Relaxed structures: Y3Mn2Ge7

One point defect at a time was put into Y3Mn2Ge7: Mn vacancy; Ge-on-Mn antisite. The perfect cell has 24 atoms. Its lattice was held, and the atoms relaxed.

Y3Mn2Ge7 (P2/m), relaxed in r2SCAN:
{"group": "P2/m", "cell": {"a": 4.233, "b": 4.243, "c": 12.683, "beta": 99.61}, "sites": [["Ge", "1e", 0.5, 0.5, 0], ["Ge", "2m", 0.218, 0, 0.4362], ["Ge", "2m", 0.4091, 0, 0.8179], ["Ge", "2n", 0.0915, 0.5, 0.1834], ["Mn", "2m", 0.1253, 0, 0.251], ["Y", "1a", 0, 0, 0], ["Y", "2n", 0.3144, 0.5, 0.6289]]}

A neutral Mn vacancy in Y3Mn2Ge7 (P2/m), 24-atom cell, spin-polarized, relaxed in r2SCAN:
23
Lattice="4.2332 0 4.2428 4.2332 0 -4.2428 -2.1165 12.5049 0" pbc="T T T"
Ge 4.238 2.304 -2.35
Y 2.12 4.64 -2.121
Y 4.23 7.869 -2.115
Ge 2.114 10.326 -2.115
Ge 4.232 12.432 -2.12
Y 4.228 0.06 0
Ge 1.87 2.364 0
Ge 6.601 2.361 0
Mn 4.236 3.099 0
Ge 0.006 5.301 0
Ge 4.233 5.536 0
Ge 2.076 6.933 0
Ge 6.385 6.921 0
Mn 2.129 9.307 0
Mn 6.331 9.298 0
Ge 0.001 10.31 0
Ge 4.227 10.341 0
Y 6.354 12.463 0
Y 2.12 4.64 2.121
Y 4.23 7.869 2.115
Ge 2.114 10.326 2.115
Ge 4.232 12.432 2.12
Ge 4.238 2.304 2.35

A neutral Mn vacancy in Y3Mn2Ge7 (P2/m), 24-atom cell, spin-polarized, relaxed in PBEsol:
23
Lattice="4.2108 0 4.2201 4.2108 0 -4.2201 -2.1053 12.346 0" pbc="T T T"
Ge 4.199 2.33 -2.287
Y 2.097 4.607 -2.107
Y 4.212 7.753 -2.092
Ge 2.11 10.131 -2.117
Ge 4.218 12.215 -2.107
Y 4.212 0.068 0
Ge 1.907 2.353 0
Ge 6.502 2.359 0
Mn 4.201 3.063 0
Ge -0.004 5.177 0
Ge 4.205 5.417 0
Ge 2.08 6.937 0
Ge 6.343 6.916 0
Mn 6.321 9.214 0
Mn 2.119 9.251 0
Ge 0.003 10.12 0
Ge 4.224 10.142 0
Y -2.096 12.322 0
Y 2.097 4.607 2.107
Y 4.212 7.753 2.092
Ge 2.11 10.131 2.117
Ge 4.218 12.215 2.107
Ge 4.199 2.33 2.287

A neutral Ge-on-Mn antisite in Y3Mn2Ge7 (P2/m), 24-atom cell, relaxed in r2SCAN:
24
Lattice="4.2332 0 4.2428 4.2332 0 -4.2428 -2.1165 12.5049 0" pbc="T T T"
Y 2.115 4.617 -2.12
Y 4.234 7.916 -2.116
Ge 2.117 10.243 -2.131
Ge 4.233 12.474 -2.113
Ge 4.242 2.104 -2.037
Ge 2.193 2.112 0
Ge 6.268 2.101 0
Mn 4.23 3.197 0
Ge -0.008 3.443 0
Ge 4.237 5.513 0
Ge -0.004 5.813 0
Ge 2.214 7.081 0
Ge 6.252 7.08 0
Mn 2.124 9.356 0
Mn 6.345 9.359 0
Ge -0.008 10.223 0
Ge 4.243 10.252 0
Y 2.103 12.363 0
Y -2.106 12.467 0
Ge 4.242 2.104 2.037
Y 2.115 4.617 2.12
Y 4.234 7.916 2.116
Ge 2.117 10.243 2.131
Ge 4.233 12.474 2.113

A neutral Ge-on-Mn antisite in Y3Mn2Ge7 (P2/m), 24-atom cell, relaxed in PBEsol:
24
Lattice="4.2108 0 4.2201 4.2108 0 -4.2201 -2.1053 12.346 0" pbc="T T T"
Y 2.104 4.551 -2.109
Y 4.211 7.835 -2.104
Ge 2.106 10.139 -2.119
Ge 4.212 12.257 -2.107
Ge 4.213 2.058 -2.046
Ge 2.165 2.062 0
Ge 6.254 2.061 0
Mn 4.208 3.136 0
Ge -0.002 3.432 0
Ge 4.215 5.431 0
Ge -0.005 5.787 0
Ge 2.215 6.984 0
Ge 6.206 6.987 0
Mn 2.111 9.244 0
Mn 6.312 9.25 0
Ge -0.007 10.121 0
Ge 4.219 10.141 0
Y 2.099 12.219 0
Y -2.099 12.311 0
Ge 4.213 2.058 2.046
Y 2.104 4.551 2.109
Y 4.211 7.835 2.104
Ge 2.106 10.139 2.119
Ge 4.212 12.257 2.107
